Crystal record: InMo7 (Im-3m)

InMo7 was derived from Bi (Im-3m) by replacing Bi by Mo, then replacing 12.5% of the Mo by In in an ordered pattern.

How was it computed?
Structure relaxed by PBE in a DFT program. Relaxed separately: the machine-learned potential PET-OMat-S.

Computing times, on virtual CPUs of a shared Intel Xeon (Granite Rapids) server
Method | k-points | One run
PBE | 9×9×9 | 48 s on 1 CPU
PET-OMat-S | n/a | under 1 s on 1 CPU
One run is the wall time to compute the 8-atom cell from scratch, at fixed geometry with those k-points, plus any analysis of its bands, orbitals and charges, which differs between methods.

The density of states is a broadened average over interpolated bands, and can be 20% or more from the value at the Fermi level itself.

Where are the atoms?
data_InMo7
_symmetry_space_group_name_H-M 'Im-3m'
_symmetry_Int_Tables_number 229
_cell_length_a 6.392
_cell_length_b 6.392
_cell_length_c 6.392
_cell_angle_alpha 90
_cell_angle_beta 90
_cell_angle_gamma 90
loop_
_atom_site_label
_atom_site_fract_x
_atom_site_fract_y
_atom_site_fract_z
In1 0 0 0
Mo1 0.25 0.25 0.25
Mo2 0 0 0.5

What is known of its stability?
At 0 K, PBE finds no imaginary vibration at the zone centre. In PBE it is unstable against its elements.

What does the calculation predict?
Property | PBE | PET-OMat-S
Formation energy (eV/atom) | 0.239 | 0.223
Volume per atom (Å³) | 16.32 | 16.29
Bulk modulus (GPa) | 231 | 216
Density of states within 0.4 eV of E_F (states/eV per atom) | 0.91 | n/a
Shear modulus (GPa) | 87 | 77

It has no band gap in PBE, and the states at the Fermi level are mainly Mo d.